Crystal record: Pd6SnPb (Fm-3m)

Pd6SnPb was modelled from Pd3Pb (Pm-3m) by replacing 50% of the Pb by Sn in an ordered pattern.

Structure relaxed by PBEsol in the program VASP. Relaxed separately: the machine-learned potential PET-OMAD-S.

Computing times, on virtual CPUs of a shared Intel Xeon server
Method | k-points | One run
PBEsol (VASP) | 8×8×8 | 68 s on 1 CPU
TPSS (VASP) | 8×8×8 | 22 min on 1 CPU
PET-OMAD-S | n/a | under 1 s on 1 CPU
One run is the wall time to compute the 8-atom cell from scratch, at fixed geometry with those k-points, plus any analysis of its bands, orbitals and charges, which differs between methods.

The thermal expansion is from quasi-harmonic theory to first order, for the perfect crystal. Against 85 measured crystals, PBEsol's mean coefficient was typically 8% off in insulators and 12% in metals, mostly too low, and one time in ten a quarter off or more. The phonons were computed in supercells, with k-meshes of their own and a smearing of 0.3 eV. The learned potential's expansion is only a rough guide: typically 10% off PBEsol's, and at times a third or more. A metal's electrons add a small part, which the learned potential leaves out. The heat capacity is that of harmonic phonons and any free electrons at the static lattice, with the work of expansion. Against 97 measured crystals, PBEsol's heat capacity was typically 1.5% off, and one time in ten 5% or more.

Formation energy (eV/atom): PBEsol gives −0.416, PET-OMAD-S gives −0.418
Volume per atom (Å³): PBEsol gives 16.08, PET-OMAD-S gives 16.07
Mean linear thermal expansion coefficient at 300 K (10⁻⁶/K): PBEsol gives 12.6, PET-OMAD-S gives 14.2
Heat capacity at constant pressure at 300 K (J/(K·mol of atoms)): PBEsol gives 25.0, PET-OMAD-S gives 25.0

It has no band gap in PBEsol, and the states at the Fermi level are mainly Pd d.

At 0 K, PBEsol finds no imaginary vibration at the zone centre. Its PBEsol energy of mixing from Pd3Pb and Pd3Sn in the Pm-3m structure is +4 meV/atom.

The crystal is cubic (Fm-3m). Its primitive cell in fractional coordinates:
a, b, c = 5.666, 5.666, 5.666 Å; α, β, γ = 90°, 60°, 60°
Pd 0.5 0 0
Pd 0.5 0.5 0.5
Pd 0 0.5 0
Pd 0 0 0.5
Pd 0.5 0 0.5
Pd 0.5 0.5 0
Sn 0 0 0
Pb 0 0.5 0.5